NbRuMo (P3m1)

This crystal was modelled from NbWMo (P3m1; itself made from Mo by substitution) by replacing W by Ru.

We optimised the atoms and lattice with plane-wave PBEsol in VASP, keeping the symmetry. For comparison we relaxed it with the machine-learned potential MACE-MPA-0, r2SCAN (our DFT code) and revPBE (our DFT code).

Computing times, on virtual CPUs of a shared Intel Xeon (Granite Rapids) server
Method | k-points | One run
PBEsol (VASP) | 10×10×14 | not given
revPBE (our DFT code) | 10×10×14 | 18 s on 1 CPU
r2SCAN (our DFT code) | 10×10×14 | 67 s on 1 CPU
MACE-MPA-0 | n/a | under 1 s on 1 CPU
One run is the wall time to compute the 3-atom cell from scratch, at fixed geometry with those k-points, plus any analysis of its bands, orbitals and charges, which differs between methods.

The density of states is a broadened average over interpolated bands, and can be 20% or more from the value at the Fermi level itself. The Fermi velocity is from interpolated bands, which at times puts it 10 to 20% too low.

Property | Method and value
Formation energy (eV/atom) | PBEsol gives 0.051, MACE-MPA-0 gives 0.013, r2SCAN gives 0.034, revPBE gives 0.040
Volume per atom (Å³) | PBEsol gives 15.37, MACE-MPA-0 gives 15.99, r2SCAN gives 15.69, revPBE gives 16.06
Bulk modulus (GPa) | MACE-MPA-0 gives 264
Density of states at E_F (states/eV per atom) | PBEsol gives 1.21, r2SCAN gives 1.17, revPBE gives 1.29
Mean Fermi velocity (10⁵ m/s) | PBEsol gives 3.8, r2SCAN gives 3.9, revPBE gives 3.6

It has no band gap in PBEsol, and the states at the Fermi level are mainly Ru d, Mo d and Nb d.

At 0 K, MACE-MPA-0 finds no imaginary vibration in a supercell of 48 atoms. In PBEsol it is unstable against its elements.

The crystal is trigonal (P3m1). Its primitive cell in POSCAR format:
NbRuMo
1.0
2.1945 3.801 0
-4.389 0 0
0 0 2.7646
Nb Mo Ru
1 1 1
Direct
0.6667 0.3333 0.6738
0 0 0.9895
0.3333 0.6667 0.3367